TiMoCo4 (Pmma)

TiMoCo4 was built from TiNbCo4 (Pmma; itself made from TiCo2 by substitution) by replacing Nb by Mo.

How was it computed?
PBEsol: plane-wave DFT (VASP), gave the structure
PET-OMat-S: machine-learned potential, relaxed for itself

Computing times, on virtual CPUs of a shared server
Method | k-points | One run
PBEsol (VASP) | 7×7×5 | 3.5 min on 12 CPUs
PET-OMat-S | n/a | under 1 s on 1 CPU
One run is the wall time to compute the 12-atom cell from scratch, at fixed geometry with those k-points, plus any analysis of its bands, orbitals and charges, which differs between methods.

The density of states is a broadened average over interpolated bands, and can be 20% or more from the value at the Fermi level itself. The spins were started parallel, and another order may lie lower.

Where are the atoms?
data_TiMoCo4
_symmetry_space_group_name_H-M 'Pmma'
_symmetry_Int_Tables_number 51
_cell_length_a 4.624
_cell_length_b 4.628
_cell_length_c 6.537
_cell_angle_alpha 90
_cell_angle_beta 90
_cell_angle_gamma 90
loop_
_atom_site_label
_atom_site_fract_x
_atom_site_fract_y
_atom_site_fract_z
Ti1 0.25 0.5 0.369
Co1 0 0 0.5
Co2 0.75 0.2481 0.2498
Co3 0 0.5 0
Mo1 0.25 0 0.1148

What is known of its stability?
At 0 K, PET-OMat-S finds it unstable, with imaginary vibration at the zone centre (down to 47i cm⁻¹).

What does the calculation predict?
Property | PBEsol | PET-OMat-S
Formation energy (eV/atom) | −0.170 | −0.136
Spin moment per atom (μB) | 0.24 | n/a
Volume per atom (Å³) | 11.66 | 12.10
Bulk modulus (GPa) | n/a | 189
Density of states within 0.4 eV of E_F (states/eV per atom) | 1.53 | n/a

It has no band gap in PBEsol, and the states at the Fermi level are mainly Co d.